Relaxed structures: MgSiAs2

In MgSiAs2, every Mg atom was replaced by Ca or Sr. Each began in the structure of MgSiAs2, and the atoms and the lattice relaxed within its symmetry.

CaSiAs2 (I-42d), unstable to distortion according to a learned potential, relaxed in LDA (VASP):
{"group": "I-42d", "cell": {"a": 6.798, "c": 7.89}, "sites": [["As", "8d", 0.1824, 0.75, 0.625], ["Ca", "4a", 0, 0, 0], ["Si", "4b", 0, 0, 0.5]]}

CaSiAs2 (I-42d), unstable to distortion according to a learned potential, relaxed in mBEEF (VASP):
{"group": "I-42d", "cell": {"a": 6.815, "c": 8.463}, "sites": [["As", "8d", 0.1741, 0.75, 0.625], ["Ca", "4a", 0, 0, 0], ["Si", "4b", 0, 0, 0.5]]}

SrSiAs2 (I-42d), relaxed in LDA (VASP):
{"group": "I-42d", "cell": {"a": 7.057, "c": 7.743}, "sites": [["As", "8d", 0.1682, 0.75, 0.625], ["Si", "4b", 0, 0, 0.5], ["Sr", "4a", 0, 0, 0]]}

SrSiAs2 (I-42d), relaxed in mBEEF (VASP):
{"group": "I-42d", "cell": {"a": 7.07, "c": 8.255}, "sites": [["As", "8d", 0.1607, 0.75, 0.625], ["Si", "4b", 0, 0, 0.5], ["Sr", "4a", 0, 0, 0]]}
